VMoSi2C4 (P3m1)

This crystal was built from WMoSi2C4 (P3m1; itself made from SiC by substitution) by replacing W by V.

Our DFT code relaxed the cell in PBEsol, with our DFT code's soft PAW datasets, plane waves to 420 eV, Gaussian smearing of 0.1 eV. A copy was also relaxed with the hybrid HSE06 (our DFT code), the machine-learned potential PET-OMat-S and r2SCAN (our DFT code).

Computing times, on virtual CPUs of a shared AMD EPYC server
Method | k-points | One run
PBEsol (our DFT code) | 13×13×3 | 35 s on 1 CPU
r2SCAN (our DFT code) | 13×13×3 | 56 s on 1 CPU
r2SCAN-L (VASP) | 13×13×3 | not given
HSE06 (our DFT code) | 11×11×3 | 2.3 min on 2 CPUs
PET-OMat-S | n/a | under 1 s on 1 CPU
One run is the wall time to compute the 8-atom cell from scratch, at fixed geometry with those k-points, plus any analysis of its bands, orbitals and charges, which differs between methods.

The formation energy's elemental references include diamond-cubic C. HSE06 tends to make a metal's bands too wide and its moments too large, so a GGA is often nearer to measurement. The density of states is a broadened average over interpolated bands, and can be 20% or more from the value at the Fermi level itself.

The crystal is trigonal (P3m1). Its primitive cell in POSCAR format:
VMoSi2C4
1.0
3.0926 0 0
-1.5463 2.6783 0
0 0 10.6495
C Si Mo V
4 2 1 1
Direct
0.6667 0.3333 0.7561
0.3333 0.6667 0.2387
0 0 0.5226
0 0 0.991
0.6667 0.3333 0.9368
0 0 0.7001
0.3333 0.6667 0.4271
0 0 0.1796

Property | PBEsol | HSE06 | PET-OMat-S | r2SCAN
Formation energy (eV/atom) | 0.078 | 0.061 | 0.071 | −0.018
Volume per atom (Å³) | 11.03 | 10.98 | 11.30 | 11.14
Bulk modulus (GPa) | 224 | 236 | 202 | n/a
Density of states at E_F (states/eV per atom) | 0.45 | 0.29 | n/a | 0.44
Shear modulus (GPa) | 84 | 73 | 83 | n/a
Debye temperature from elasticity (K) | 634 | 591 | 632 | n/a

It has no band gap in PBEsol, and the states at the Fermi level are mainly Mo d and V d. It has none in HSE06 either.

At 0 K, PBEsol finds no imaginary vibration in a supercell of 400 atoms, though r2SCAN finds an imaginary vibration in a supercell of 400 atoms, which may only come from too few k-points. In PBEsol it is unstable against its elements.